YMn4Sn8 (I4/mmm)

The starting structure is that of ErCu4Al8 (I4/mmm), with Cu replaced by Mn, Er replaced by Y, and Al replaced by Sn.

VASP relaxed the atoms and the lattice in PBE, with PBE PAW potentials (Mn_pv, Y_sv, Sn_d), a 520 eV cutoff, Gaussian smearing of 0.1 eV and 5×3×3 k-points along the computed cell's own vectors. The spins are collinear and spin–orbit coupling is left out, so no moment has an orbital part. An atom's moment is the part within a sphere round it, so the atoms' moments needn't add up to the cell's. In a test, such moments on V to Ni lay typically 0.2 to 0.4 μB from measured ordered moments. In a test, a search of spin orders like the one below ended with antiparallel spins for three in four known antiferromagnets, and with parallel ones for seven in eight ferromagnets.

Computing times, on virtual CPUs of a shared Intel Xeon server
Method | k-points | Work | Runs | Total CPU time
PBE (VASP) | 5×3×3 | 1 cell of 26 atoms, relaxed | 9 | 11 h
A total includes any relaxation, mostly from another method's geometry, and further runs for band edges, spin states, other properties or references, whose cells and meshes can differ.

The PBE formation energy is against the pure elements, each relaxed by the same method, and has no fitted corrections. In a test on known compounds, such values lay typically 0.05 eV per atom from measured enthalpies, and over 0.18 in one case of ten.

The crystal is tetragonal (I4/mmm). Its 26-atom cell in POSCAR format:
YMn4Sn8
1.0
0 0 5.8799
0 9.8608 0
-9.8608 0 0
Mn Y Sn
8 2 16
Direct
0.75 0.25 0.75
0.25 0.25 0.75
0.25 0.25 0.25
0.25 0.75 0.75
0.25 0.75 0.25
0.75 0.75 0.25
0.75 0.75 0.75
0.75 0.25 0.25
0 0 0
0.5 0.5 0.5
0 0 0.6725
0 0 0.3275
0 0.6725 0
0 0.3275 0
0 0.5 0.7176
0.5 0 0.7824
0.5 0.2176 0
0 0.2824 0.5
0.5 0.5 0.1725
0.5 0.5 0.8275
0.5 0.1725 0.5
0.5 0.8275 0.5
0.5 0 0.2176
0 0.5 0.2824
0 0.7176 0.5
0.5 0.7824 0

Spin moments in μB, in the same order of atoms:
PBE: 3.37 −3.37 3.37 3.37 −3.37 3.37 −3.37 −3.37 0.00 0.00 0.00 0.00 0.00 0.00 0.00 0.00 0.00 0.00 0.00 0.00 0.00 0.00 0.00 0.00 0.00 0.00

Property | Method and value
Net spin moment of the 26-atom cell | PBE gives 0.00 μB
Formation energy | PBE gives 0.054 eV/atom
Volume | PBE gives 21.99 Å³ per atom

In PBE the state given has antiparallel spins that cancel, and no gap or one of under 0.1 eV. Its spins started with sizes of 4 μB on Mn. The cell was doubled to hold this order. The crystal was first relaxed from a start with parallel spins, and two other patterns of signs were then tried at that geometry. The lower lay 6 meV per atom of Mn below the first state, so it was relaxed in its turn and is the one given. The first had parallel spins, with a net moment of 23.99 μB for this cell. So small a difference leaves the true order open. The relaxation kept the symmetry of the atoms and their starting spins. Any distortions of under 0.02 Å were then averaged out.

As the formation energy is positive, the crystal is unstable against its elements in this method.